Relaxed structures: LiBiV4O12

In LiBiV4O12 at 5 GPa, every Li atom was replaced by Na or Ag. Each began in the structure of LiBiV4O12, and the atoms and the lattice relaxed at 5 GPa within its symmetry.

NaBiV4O12 (P-1), at 5 GPa, relaxed in r2SCAN (VASP):
{"group": "P-1", "cell": {"a": 4.936, "b": 6.922, "c": 7.051, "alpha": 90.93, "beta": 109.7, "gamma": 110.57}, "sites": [["Bi", "1a", 0, 0, 0], ["Na", "1f", 0.5, 0, 0.5], ["O", "2i", 0.0197, 0.5621, 0.8482], ["O", "2i", 0.1152, 0.1298, 0.334], ["O", "2i", 0.1623, 0.6871, 0.5083], ["O", "2i", 0.3425, 0.3172, 0.9904], ["O", "2i", 0.3848, 0.8723, 0.1612], ["O", "2i", 0.475, 0.4365, 0.6537], ["V", "2i", 0.1334, 0.3672, 0.4131], ["V", "2i", 0.3575, 0.6296, 0.0961]]}

NaBiV4O12 (P-1), at 5 GPa, relaxed in PBEsol (VASP):
{"group": "P-1", "cell": {"a": 4.918, "b": 6.911, "c": 7.036, "alpha": 91.02, "beta": 109.58, "gamma": 110.54}, "sites": [["Bi", "1a", 0, 0, 0], ["Na", "1f", 0.5, 0, 0.5], ["O", "2i", 0.0194, 0.5602, 0.8478], ["O", "2i", 0.1127, 0.1306, 0.3324], ["O", "2i", 0.1634, 0.6856, 0.508], ["O", "2i", 0.3415, 0.3182, 0.9914], ["O", "2i", 0.3848, 0.873, 0.1589], ["O", "2i", 0.4748, 0.4353, 0.6534], ["V", "2i", 0.1336, 0.369, 0.413], ["V", "2i", 0.3572, 0.6292, 0.0955]]}

AgBiV4O12 (P-1), at 5 GPa, relaxed in r2SCAN (VASP):
{"group": "P-1", "cell": {"a": 4.962, "b": 6.921, "c": 7.078, "alpha": 90.76, "beta": 109.89, "gamma": 110.72}, "sites": [["Ag", "1f", 0.5, 0, 0.5], ["Bi", "1a", 0, 0, 0], ["O", "2i", 0.019, 0.5619, 0.8482], ["O", "2i", 0.1161, 0.1314, 0.3335], ["O", "2i", 0.1608, 0.687, 0.5078], ["O", "2i", 0.3413, 0.3178, 0.9902], ["O", "2i", 0.3854, 0.8712, 0.1588], ["O", "2i", 0.4754, 0.4357, 0.6535], ["V", "2i", 0.1365, 0.3707, 0.4136], ["V", "2i", 0.3569, 0.6269, 0.094]]}

AgBiV4O12 (P-1), at 5 GPa, relaxed in PBEsol (VASP):
{"group": "P-1", "cell": {"a": 4.951, "b": 6.845, "c": 7.062, "alpha": 90.98, "beta": 109.92, "gamma": 110.5}, "sites": [["Ag", "1f", 0.5, 0, 0.5], ["Bi", "1a", 0, 0, 0], ["O", "2i", 0.0189, 0.5645, 0.849], ["O", "2i", 0.1203, 0.1289, 0.3356], ["O", "2i", 0.1606, 0.6883, 0.5061], ["O", "2i", 0.3402, 0.3179, 0.9888], ["O", "2i", 0.3883, 0.8743, 0.1628], ["O", "2i", 0.4762, 0.4376, 0.6538], ["V", "2i", 0.137, 0.371, 0.4144], ["V", "2i", 0.3567, 0.6264, 0.0946]]}
